Relaxed structures: NaVO2

Biaxial strain was applied to NaVO2 in the (001) plane. Positive strain is tensile. Indices refer to the conventional cell of the ordered crystal (C2/m). On the hexagonal axes of the simpler crystal in which Na and V aren't told apart, (001) is of the type {0001}. The atoms and the rest of the lattice relaxed, so that the only stress is the imposed one.

NaVO2 (R-3m), -1.5% biaxial strain in the (001) plane, spin-polarized, not the ground state, relaxed in PBEsol (VASP):
{"group": "C2/m", "cell": {"a": 5.032, "b": 2.917, "c": 5.705, "beta": 107.2}, "sites": [["Na", "2d", 0, 0.5, 0.5], ["O", "4i", 0.2354, 0.5, 0.2063], ["V", "2a", 0, 0, 0]]}

NaVO2 (R-3m), +1.5% biaxial strain in the (001) plane, spin-polarized, not the ground state, relaxed in PBEsol (VASP):
{"group": "C2/m", "cell": {"a": 5.185, "b": 3.006, "c": 5.614, "beta": 107.99}, "sites": [["Na", "2d", 0, 0.5, 0.5], ["O", "4i", 0.2338, 0.5, 0.2015], ["V", "2a", 0, 0, 0]]}

NaVO2 (R-3m), +3% biaxial strain in the (001) plane, spin-polarized, not the ground state, relaxed in PBEsol (VASP):
{"group": "C2/m", "cell": {"a": 5.262, "b": 3.051, "c": 5.569, "beta": 108.47}, "sites": [["Na", "2d", 0, 0.5, 0.5], ["O", "4i", 0.2326, 0.5, 0.1988], ["V", "2a", 0, 0, 0]]}

NaVO2 (R-3m), +3% biaxial strain in the (001) plane, other dimensions held, spin-polarized, not the ground state, relaxed in PBEsol (VASP):
{"group": "C2/m", "cell": {"a": 5.262, "b": 3.051, "c": 5.672, "beta": 108.08}, "sites": [["Na", "2b", 0, 0.5, 0], ["O", "4i", 0.2319, 0.5, 0.6968], ["V", "2c", 0, 0, 0.5]]}
